Pb4Sn2SeSTe4 (Cm)

This crystal was modelled from Pb2SnSeTe2 (Cm; itself made from PbTe by substitution) by replacing 50% of the Se by S in an ordered pattern.

Method
r2SCAN: meta-GGA DFT (VASP), gave the structure
HSE06: hybrid DFT (VASP), at the r2SCAN geometry

Computing times, on virtual CPUs of a shared server
Method | k-points | One run
r2SCAN (VASP) | 6×4×6 | not given
r2SCAN (GPAW) | 6×4×6 | 36 min on 8 CPUs
GLLB-SC (GPAW) | 6×4×6 | 4.5 min on 8 CPUs
HSE06 (VASP) | 3×2×3 | not given
One run is the wall time to compute the 12-atom cell from scratch, at fixed geometry with those k-points, plus any analysis of its bands, orbitals and charges, which differs between methods.

The HSE06 k-mesh misses a band edge, which was reached by a step of 0.16 eV along the r2SCAN bands. Spin-orbit coupling is left out of the properties listed below, though the crystal holds Pb and Te. The formation energy's elemental references include the S8 molecule.

Structure
{"space_group": "Cm (No. 8)", "abc_angstrom": [23.32, 4.468, 7.89], "angles": [90, 109.46, 90], "sites": [["S", "2a", 0.6593, 0, 0.9633], ["Se", "2a", 0.5047, 0, 0.4998], ["Sn", "2a", 0.416, 0, 0.7509], ["Sn", "2a", 0.0925, 0, 0.7774], ["Te", "2a", 0.9975, 0, 0.9748], ["Te", "2a", 0.3393, 0, 0.9941], ["Te", "2a", 0.8273, 0, 0.4804], ["Te", "2a", 0.1661, 0, 0.49], ["Pb", "2a", 0.9272, 0, 0.2878], ["Pb", "2a", 0.2452, 0, 0.2385], ["Pb", "2a", 0.5786, 0, 0.2668], ["Pb", "2a", 0.7465, 0, 0.7762]]}

Stability
At 0 K, the machine-learned potential PET-OMat-S finds it unstable, with imaginary vibration at the zone centre (down to 42i cm⁻¹).

Properties
Band gap (eV): r2SCAN gives 0.66, HSE06 gives 0.82
Formation energy (eV/atom): r2SCAN gives −0.452
Volume per atom (Å³): r2SCAN gives 32.30
Harmonic-mean electron mass (m_e): r2SCAN gives 0.179

In r2SCAN the gap is direct; the conduction edge is mainly Pb p and Sn p. PBEsol in the program VASP disagrees on the band gap, giving 0.20 eV.